Relaxed structures: Ba6Ni5O15

Biaxial strain was applied to Ba6Ni5O15 in the (10-10) plane. Positive strain is tensile. The atoms and the rest of the lattice relaxed, so that the only stress is the imposed one.

Ba6Ni5O15 (R32), -1% biaxial strain in the (10-10) plane, spin-polarized, relaxed in r2SCAN (VASP):
{"group": "C2", "cell": {"a": 10.199, "b": 9.83, "c": 7.148, "beta": 91.52}, "sites": [["Ba", "2a", 0, 0.6486, 0], ["Ba", "2b", 0, 0.8354, 0.5], ["Ba", "4c", 0.1667, 0.332, 0.8355], ["Ba", "4c", 0.1761, 0.1752, 0.3512], ["Ni", "2a", 0, 0.0001, 0], ["Ni", "4c", 0.0951, 0.5001, 0.4045], ["Ni", "4c", 0.2099, 0.0001, 0.7903], ["O", "2b", 0, 0.3544, 0.5], ["O", "4c", 0.0534, 0.0851, 0.7368], ["O", "4c", 0.0719, 0.5728, 0.6432], ["O", "4c", 0.1156, 0.4204, 0.171], ["O", "4c", 0.116, 0.8513, 0.8616], ["O", "4c", 0.1825, 0.6483, 0.3053], ["O", "4c", 0.1999, 0.0635, 0.0307], ["O", "4c", 0.2386, 0.9322, 0.5379]]}

Ba6Ni5O15 (R32), -1% biaxial strain in the (10-10) plane, spin-polarized, relaxed in PBEsol (VASP):
{"group": "C2", "cell": {"a": 10.147, "b": 9.703, "c": 7.088, "beta": 92.15}, "sites": [["Ba", "2a", 0, 0.6495, 0], ["Ba", "2b", 0, 0.8356, 0.5], ["Ba", "4c", 0.1667, 0.3317, 0.8359], ["Ba", "4c", 0.1757, 0.1746, 0.3502], ["Ni", "2a", 0, 0.0003, 0], ["Ni", "4c", 0.095, 0.5001, 0.4045], ["Ni", "4c", 0.2105, 0.0001, 0.7898], ["O", "2b", 0, 0.3522, 0.5], ["O", "4c", 0.0507, 0.0814, 0.7352], ["O", "4c", 0.0731, 0.5739, 0.6454], ["O", "4c", 0.115, 0.4205, 0.1681], ["O", "4c", 0.1177, 0.8509, 0.8682], ["O", "4c", 0.1837, 0.65, 0.3061], ["O", "4c", 0.1978, 0.0677, 0.0296], ["O", "4c", 0.2373, 0.9303, 0.5376]]}

Ba6Ni5O15 (R32), +1% biaxial strain in the (10-10) plane, spin-polarized, relaxed in r2SCAN (VASP):
{"group": "C2", "cell": {"a": 10.294, "b": 10.028, "c": 7.122, "beta": 93.44}, "sites": [["Ba", "2a", 0, 0.6494, 0], ["Ba", "2b", 0, 0.836, 0.5], ["Ba", "4c", 0.1688, 0.3327, 0.8356], ["Ba", "4c", 0.1748, 0.1756, 0.3506], ["Ni", "2a", 0, 0.9998, 0], ["Ni", "4c", 0.0953, 0.4999, 0.4051], ["Ni", "4c", 0.2099, 0.9999, 0.7899], ["O", "2b", 0, 0.3574, 0.5], ["O", "4c", 0.0531, 0.0834, 0.7357], ["O", "4c", 0.0722, 0.5713, 0.6449], ["O", "4c", 0.1153, 0.4219, 0.1702], ["O", "4c", 0.1167, 0.854, 0.8633], ["O", "4c", 0.1835, 0.6446, 0.3061], ["O", "4c", 0.2013, 0.0627, 0.0314], ["O", "4c", 0.2378, 0.9327, 0.5352]]}

Ba6Ni5O15 (R32), +1% biaxial strain in the (10-10) plane, spin-polarized, relaxed in PBEsol (VASP):
{"group": "C2", "cell": {"a": 10.248, "b": 9.899, "c": 7.056, "beta": 94.07}, "sites": [["Ba", "2a", 0, 0.6506, 0], ["Ba", "2b", 0, 0.8368, 0.5], ["Ba", "4c", 0.1692, 0.3325, 0.836], ["Ba", "4c", 0.1742, 0.175, 0.3493], ["Ni", "2a", 0, 0.9997, 0], ["Ni", "4c", 0.0953, 0.4999, 0.4051], ["Ni", "4c", 0.2103, 0.9999, 0.7893], ["O", "2b", 0, 0.3553, 0.5], ["O", "4c", 0.0504, 0.0795, 0.7334], ["O", "4c", 0.0731, 0.5724, 0.6471], ["O", "4c", 0.1151, 0.4222, 0.1671], ["O", "4c", 0.118, 0.8535, 0.8698], ["O", "4c", 0.185, 0.6461, 0.3067], ["O", "4c", 0.1988, 0.0669, 0.0302], ["O", "4c", 0.2367, 0.9308, 0.5349]]}

Ba6Ni5O15 (R32), +2% biaxial strain in the (10-10) plane, spin-polarized, relaxed in r2SCAN (VASP):
{"group": "C2", "cell": {"a": 10.347, "b": 10.128, "c": 7.111, "beta": 94.34}, "sites": [["Ba", "2a", 0, 0.6495, 0], ["Ba", "2b", 0, 0.8368, 0.5], ["Ba", "4c", 0.1699, 0.3333, 0.8356], ["Ba", "4c", 0.1742, 0.1757, 0.3503], ["Ni", "2a", 0, 0.9996, 0], ["Ni", "4c", 0.0954, 0.4998, 0.4055], ["Ni", "4c", 0.2099, 0.9999, 0.7897], ["O", "2b", 0, 0.3587, 0.5], ["O", "4c", 0.053, 0.0827, 0.7352], ["O", "4c", 0.0722, 0.5705, 0.6458], ["O", "4c", 0.1153, 0.4226, 0.1698], ["O", "4c", 0.1169, 0.8553, 0.864], ["O", "4c", 0.1841, 0.6428, 0.3066], ["O", "4c", 0.202, 0.0622, 0.0317], ["O", "4c", 0.2374, 0.933, 0.5338]]}

Ba6Ni5O15 (R32), +2% biaxial strain in the (10-10) plane, spin-polarized, relaxed in PBEsol (VASP):
{"group": "C2", "cell": {"a": 10.304, "b": 9.997, "c": 7.041, "beta": 94.98}, "sites": [["Ba", "2a", 0, 0.6509, 0], ["Ba", "2b", 0, 0.838, 0.5], ["Ba", "4c", 0.1704, 0.3332, 0.8359], ["Ba", "4c", 0.1734, 0.175, 0.3488], ["Ni", "2a", 0, 0.9992, 0], ["Ni", "4c", 0.0955, 0.4998, 0.4055], ["Ni", "4c", 0.2103, 0.9998, 0.7891], ["O", "2b", 0, 0.3569, 0.5], ["O", "4c", 0.0502, 0.0785, 0.7324], ["O", "4c", 0.073, 0.5715, 0.648], ["O", "4c", 0.1153, 0.4229, 0.1666], ["O", "4c", 0.1181, 0.8549, 0.8706], ["O", "4c", 0.1857, 0.6442, 0.3071], ["O", "4c", 0.1992, 0.0666, 0.0305], ["O", "4c", 0.2364, 0.931, 0.5335]]}

Ba6Ni5O15 (R32), +2% biaxial strain in the (10-10) plane, other dimensions held, spin-polarized, relaxed in r2SCAN (VASP):
{"group": "C2", "cell": {"a": 10.386, "b": 10.128, "c": 7.184, "beta": 93.57}, "sites": [["Ba", "2a", 0, 0.6496, 0], ["Ba", "2b", 0, 0.8368, 0.5], ["Ba", "4c", 0.1692, 0.3328, 0.836], ["Ba", "4c", 0.1746, 0.1753, 0.3503], ["Ni", "2a", 0, 0.9999, 0], ["Ni", "4c", 0.0954, 0.4999, 0.4051], ["Ni", "4c", 0.2097, 0.9999, 0.7902], ["O", "2b", 0, 0.3587, 0.5], ["O", "4c", 0.0534, 0.083, 0.7368], ["O", "4c", 0.0716, 0.5706, 0.6438], ["O", "4c", 0.1161, 0.4227, 0.1709], ["O", "4c", 0.1165, 0.855, 0.8633], ["O", "4c", 0.184, 0.6432, 0.306], ["O", "4c", 0.2009, 0.062, 0.0308], ["O", "4c", 0.238, 0.9332, 0.5367]]}

Ba6Ni5O15 (R32), +2% biaxial strain in the (10-10) plane, other dimensions held, spin-polarized, relaxed in PBEsol (VASP):
{"group": "C2", "cell": {"a": 10.337, "b": 9.997, "c": 7.122, "beta": 94.2}, "sites": [["Ba", "2a", 0, 0.6509, 0], ["Ba", "2b", 0, 0.8378, 0.5], ["Ba", "4c", 0.1696, 0.3326, 0.8365], ["Ba", "4c", 0.174, 0.1747, 0.3488], ["Ni", "2a", 0, 0.9995, 0], ["Ni", "4c", 0.0954, 0.4999, 0.405], ["Ni", "4c", 0.2101, 0.9999, 0.7897], ["O", "2b", 0, 0.3568, 0.5], ["O", "4c", 0.0507, 0.0793, 0.7349], ["O", "4c", 0.0726, 0.5715, 0.6457], ["O", "4c", 0.116, 0.423, 0.1679], ["O", "4c", 0.1176, 0.8546, 0.8695], ["O", "4c", 0.1857, 0.6447, 0.3065], ["O", "4c", 0.1986, 0.066, 0.0298], ["O", "4c", 0.2368, 0.9314, 0.5368]]}
